Relaxed structures: CoNiSi

One point defect at a time was put into CoNiSi: Ni vacancy; Si-on-Co antisite; Ni-on-Co antisite. The perfect cell has 24 atoms. Its lattice was held, and the atoms relaxed.

A neutral Ni vacancy in CoNiSi (F-43m), 24-atom cell, spin-polarized, relaxed in PBE (VASP):
{"group": "F-43m", "cell": {"a": 10.723}, "sites": [["Co", "16e", 0.086, 0.086, 0.086], ["Co", "16e", 0.1269, 0.1269, 0.6269], ["Ni", "4b", 0, 0, 0.5], ["Ni", "24g", 0.0102, 0.25, 0.25], ["Si", "16e", 0.1225, 0.1225, 0.3775], ["Si", "16e", 0.1261, 0.1261, 0.8739]]}

A neutral Si-on-Co antisite in CoNiSi (F-43m), 24-atom cell, spin-polarized, relaxed in PBE (VASP):
{"group": "F-43m", "cell": {"a": 10.723}, "sites": [["Co", "4c", 0.25, 0.25, 0.25], ["Co", "24f", 0, 0, 0.2541], ["Ni", "16e", 0.1227, 0.1227, 0.1227], ["Ni", "16e", 0.1298, 0.1298, 0.6298], ["Si", "4a", 0, 0, 0], ["Si", "4b", 0, 0, 0.5], ["Si", "4d", 0.25, 0.25, 0.75], ["Si", "24g", 0.0061, 0.25, 0.25]]}

A neutral Ni-on-Co antisite in CoNiSi (F-43m), 24-atom cell, spin-polarized, relaxed in PBE (VASP):
{"group": "F-43m", "cell": {"a": 10.723}, "sites": [["Co", "4c", 0.25, 0.25, 0.25], ["Co", "24f", 0, 0, 0.248], ["Ni", "4d", 0.25, 0.25, 0.75], ["Ni", "16e", 0.1229, 0.1229, 0.6229], ["Ni", "16e", 0.1253, 0.1253, 0.1253], ["Si", "4a", 0, 0, 0], ["Si", "4b", 0, 0, 0.5], ["Si", "24g", 0.0021, 0.25, 0.75]]}
